Eu2Zn5Al (Cmcm)

The starting structure is that of La2Zn5Sn (Cmcm), with La replaced by Eu, and Sn replaced by Al.

VASP relaxed the atoms and the lattice in PBE+U, with PBE PAW potentials (Al, Zn, Eu), a 520 eV cutoff, Gaussian smearing of 0.1 eV, U = 6 eV on Eu f and 6×6×3 k-points along the computed cell's own vectors. The spins are collinear and spin–orbit coupling is left out, so no moment has an orbital part. An atom's moment is the part within a sphere round it, so the atoms' moments needn't add up to the cell's. In a test, a search of spin orders like the one below ended with antiparallel spins for three in four known antiferromagnets, and with parallel ones for seven in eight ferromagnets.

Computing times, on virtual CPUs of a shared Intel Xeon server
Method | k-points | Work | Runs | Total CPU time
PBE+U (VASP) | 6×6×3 | 1 cell of 16 atoms, relaxed | 4 | 34 h
A total includes any relaxation, mostly from another method's geometry, and further runs for band edges, spin states, other properties or references, whose cells and meshes can differ.

The PBE+U formation energy is against the pure elements, each relaxed by the same method, and has no fitted corrections. In a test on known compounds, such values lay typically 0.05 eV per atom from measured enthalpies, and over 0.18 in one case of ten. It doesn't show whether the crystal is stable against other compounds.

Property | Method and value
Net spin moment of the 16-atom cell | PBE+U gives 29.27 μB
Formation energy | PBE+U gives −0.232 eV/atom
Volume | PBE+U gives 21.79 Å³ per atom

In PBE+U the state given has parallel spins, and no gap or one of under 0.1 eV. Its spins started with sizes of 7 μB on Eu. The crystal was first relaxed from a start with parallel spins, and two other patterns of signs were then tried at that geometry. The first state is the one given. The nearest other had antiparallel spins that don't cancel, with a net moment of 14.73 μB for this cell, and lay 3 meV per atom of Eu above it. So small a difference leaves the true order open. The relaxation kept the symmetry of the atoms and their starting spins. Any distortions of under 0.02 Å were then averaged out.

The crystal is orthorhombic (Cmcm). Its 16-atom cell in extended XYZ format, in Å:
16
Lattice="2.2946 -8.2995 0 2.2946 8.2995 0 0 0 9.1529" pbc="T T T"
Al 2.295 -1.018 6.865
Al 2.295 1.018 2.288
Zn 2.295 -5.235 8.163
Zn 2.295 5.235 0.99
Zn 2.295 -5.235 5.566
Zn 2.295 5.235 3.587
Zn 2.295 -2.528 8.992
Zn 2.295 2.528 0.16
Zn 2.295 -2.528 4.737
Zn 2.295 2.528 4.416
Zn 2.295 1.591 6.865
Zn 2.295 -1.591 2.288
Eu 2.295 4.87 6.865
Eu 2.295 -4.87 2.288
Eu 0 0 0
Eu 0 0 4.576

Spin moments in μB, in the same order of atoms:
PBE+U: 0.01 0.01 0.02 0.02 0.02 0.02 0.01 0.01 0.01 0.01 0.00 0.00 6.73 6.73 6.76 6.76